Relaxed structures: Mg3WPt12

In Mg3WPt12, one Mg atom in 6 (site 1 of 2) was replaced by Ca or Sn. All runs used one cell of 32 atoms, in which the atoms and the lattice relaxed.

Mg3WPt12 (P4/mmm), relaxed in N12 (VASP):
{"group": "P4/mmm", "cell": {"a": 3.926, "c": 15.634}, "sites": [["Mg", "1a", 0, 0, 0], ["Mg", "2g", 0, 0, 0.2461], ["Pt", "1c", 0.5, 0.5, 0], ["Pt", "1d", 0.5, 0.5, 0.5], ["Pt", "2h", 0.5, 0.5, 0.2507], ["Pt", "4i", 0, 0.5, 0.1244], ["Pt", "4i", 0, 0.5, 0.3785], ["W", "1b", 0, 0, 0.5]]}

Mg3WPt12 (P4/mmm), relaxed in r2SCAN+rVV10 (our DFT code):
{"group": "P4/mmm", "cell": {"a": 3.923, "c": 15.629}, "sites": [["Mg", "1a", 0, 0, 0], ["Mg", "2g", 0, 0, 0.2456], ["Pt", "1c", 0.5, 0.5, 0], ["Pt", "1d", 0.5, 0.5, 0.5], ["Pt", "2h", 0.5, 0.5, 0.2506], ["Pt", "4i", 0, 0.5, 0.1242], ["Pt", "4i", 0, 0.5, 0.3782], ["W", "1b", 0, 0, 0.5]]}

Mg3WPt12 (P4/mmm), relaxed in HSE06 (our DFT code):
{"group": "P4/mmm", "cell": {"a": 3.928, "c": 15.633}, "sites": [["Mg", "1a", 0, 0, 0], ["Mg", "2g", 0, 0, 0.2455], ["Pt", "1c", 0.5, 0.5, 0], ["Pt", "1d", 0.5, 0.5, 0.5], ["Pt", "2h", 0.5, 0.5, 0.2508], ["Pt", "4i", 0, 0.5, 0.1241], ["Pt", "4i", 0, 0.5, 0.379], ["W", "1b", 0, 0, 0.5]]}

Ca substituting for Mg (site 1 of 2) in Mg3WPt12 (P4/mmm), 1 in 6, relaxed in r2SCAN (our DFT code):
{"group": "I4/mmm", "cell": {"a": 5.594, "c": 31.484}, "sites": [["Ca", "2a", 0, 0, 0], ["Mg", "2b", 0, 0, 0.5], ["Mg", "4e", 0, 0, 0.1231], ["Mg", "4e", 0, 0, 0.3745], ["Pt", "4c", 0, 0.5, 0], ["Pt", "4d", 0, 0.5, 0.25], ["Pt", "8g", 0, 0.5, 0.1265], ["Pt", "16m", 0.2448, 0.2448, 0.4357], ["Pt", "16m", 0.2492, 0.2492, 0.1899], ["W", "4e", 0, 0, 0.2503]]}

Ca substituting for Mg (site 1 of 2) in Mg3WPt12 (P4/mmm), 1 in 6, relaxed in PBEsol (our DFT code):
{"group": "I4/mmm", "cell": {"a": 5.565, "c": 31.322}, "sites": [["Ca", "2a", 0, 0, 0], ["Mg", "2b", 0, 0, 0.5], ["Mg", "4e", 0, 0, 0.1232], ["Mg", "4e", 0, 0, 0.3747], ["Pt", "4c", 0, 0.5, 0], ["Pt", "4d", 0, 0.5, 0.25], ["Pt", "8g", 0, 0.5, 0.1263], ["Pt", "16m", 0.2455, 0.2455, 0.4359], ["Pt", "16m", 0.2493, 0.2493, 0.1897], ["W", "4e", 0, 0, 0.2503]]}

Ca substituting for Mg (site 1 of 2) in Mg3WPt12 (P4/mmm), 1 in 6, relaxed in N12 (VASP):
{"group": "I4/mmm", "cell": {"a": 5.579, "c": 31.363}, "sites": [["Ca", "2a", 0, 0, 0], ["Mg", "2b", 0, 0, 0.5], ["Mg", "4e", 0, 0, 0.1235], ["Mg", "4e", 0, 0, 0.3746], ["Pt", "4c", 0, 0.5, 0], ["Pt", "4d", 0, 0.5, 0.25], ["Pt", "8g", 0, 0.5, 0.1264], ["Pt", "16m", 0.2453, 0.2453, 0.4357], ["Pt", "16m", 0.2494, 0.2494, 0.1898], ["W", "4e", 0, 0, 0.2503]]}

Ca substituting for Mg (site 1 of 2) in Mg3WPt12 (P4/mmm), 1 in 6, relaxed in r2SCAN+rVV10 (our DFT code):
{"group": "I4/mmm", "cell": {"a": 5.574, "c": 31.371}, "sites": [["Ca", "2a", 0, 0, 0], ["Mg", "2b", 0, 0, 0.5], ["Mg", "4e", 0, 0, 0.1231], ["Mg", "4e", 0, 0, 0.3746], ["Pt", "4c", 0, 0.5, 0], ["Pt", "4d", 0, 0.5, 0.25], ["Pt", "8g", 0, 0.5, 0.1264], ["Pt", "16m", 0.245, 0.245, 0.4358], ["Pt", "16m", 0.2492, 0.2492, 0.1897], ["W", "4e", 0, 0, 0.2503]]}

Ca substituting for Mg (site 1 of 2) in Mg3WPt12 (P4/mmm), 1 in 6, relaxed in HSE06 (our DFT code):
{"group": "I4/mmm", "cell": {"a": 5.586, "c": 31.364}, "sites": [["Ca", "2a", 0, 0, 0], ["Mg", "2b", 0, 0, 0.5], ["Mg", "4e", 0, 0, 0.1232], ["Mg", "4e", 0, 0, 0.3743], ["Pt", "4c", 0, 0.5, 0], ["Pt", "4d", 0, 0.5, 0.25], ["Pt", "8g", 0, 0.5, 0.1267], ["Pt", "16m", 0.2445, 0.2445, 0.4356], ["Pt", "16m", 0.2492, 0.2492, 0.1902], ["W", "4e", 0, 0, 0.2503]]}

Sn substituting for Mg (site 1 of 2) in Mg3WPt12 (P4/mmm), 1 in 6, relaxed in r2SCAN (our DFT code):
{"group": "I4/mmm", "cell": {"a": 5.585, "c": 31.452}, "sites": [["Mg", "2b", 0, 0, 0.5], ["Mg", "4e", 0, 0, 0.1236], ["Mg", "4e", 0, 0, 0.3762], ["Pt", "4c", 0, 0.5, 0], ["Pt", "4d", 0, 0.5, 0.25], ["Pt", "8g", 0, 0.5, 0.1261], ["Pt", "16m", 0.2482, 0.2482, 0.4366], ["Pt", "16m", 0.2498, 0.2498, 0.1897], ["Sn", "2a", 0, 0, 0], ["W", "4e", 0, 0, 0.25]]}

Sn substituting for Mg (site 1 of 2) in Mg3WPt12 (P4/mmm), 1 in 6, relaxed in PBEsol (our DFT code):
{"group": "I4/mmm", "cell": {"a": 5.559, "c": 31.308}, "sites": [["Mg", "2b", 0, 0, 0.5], ["Mg", "4e", 0, 0, 0.1237], ["Mg", "4e", 0, 0, 0.376], ["Pt", "4c", 0, 0.5, 0], ["Pt", "4d", 0, 0.5, 0.25], ["Pt", "8g", 0, 0.5, 0.1261], ["Pt", "16m", 0.2482, 0.2482, 0.4366], ["Pt", "16m", 0.2498, 0.2498, 0.1896], ["Sn", "2a", 0, 0, 0], ["W", "4e", 0, 0, 0.25]]}

Sn substituting for Mg (site 1 of 2) in Mg3WPt12 (P4/mmm), 1 in 6, relaxed in N12 (VASP):
{"group": "I4/mmm", "cell": {"a": 5.572, "c": 31.333}, "sites": [["Mg", "2b", 0, 0, 0.5], ["Mg", "4e", 0, 0, 0.1239], ["Mg", "4e", 0, 0, 0.3759], ["Pt", "4c", 0, 0.5, 0], ["Pt", "4d", 0, 0.5, 0.25], ["Pt", "8g", 0, 0.5, 0.1261], ["Pt", "16m", 0.2482, 0.2482, 0.4365], ["Pt", "16m", 0.2499, 0.2499, 0.1897], ["Sn", "2a", 0, 0, 0], ["W", "4e", 0, 0, 0.25]]}

Sn substituting for Mg (site 1 of 2) in Mg3WPt12 (P4/mmm), 1 in 6, relaxed in r2SCAN+rVV10 (our DFT code):
{"group": "I4/mmm", "cell": {"a": 5.565, "c": 31.348}, "sites": [["Mg", "2b", 0, 0, 0.5], ["Mg", "4e", 0, 0, 0.1236], ["Mg", "4e", 0, 0, 0.3762], ["Pt", "4c", 0, 0.5, 0], ["Pt", "4d", 0, 0.5, 0.25], ["Pt", "8g", 0, 0.5, 0.126], ["Pt", "16m", 0.2482, 0.2482, 0.4366], ["Pt", "16m", 0.2498, 0.2498, 0.1895], ["Sn", "2a", 0, 0, 0], ["W", "4e", 0, 0, 0.25]]}

Sn substituting for Mg (site 1 of 2) in Mg3WPt12 (P4/mmm), 1 in 6, relaxed in HSE06 (our DFT code):
{"group": "I4/mmm", "cell": {"a": 5.573, "c": 31.347}, "sites": [["Mg", "2b", 0, 0, 0.5], ["Mg", "4e", 0, 0, 0.1236], ["Mg", "4e", 0, 0, 0.3762], ["Pt", "4c", 0, 0.5, 0], ["Pt", "4d", 0, 0.5, 0.25], ["Pt", "8g", 0, 0.5, 0.1262], ["Pt", "16m", 0.2483, 0.2483, 0.4367], ["Pt", "16m", 0.2498, 0.2498, 0.19], ["Sn", "2a", 0, 0, 0], ["W", "4e", 0, 0, 0.25]]}
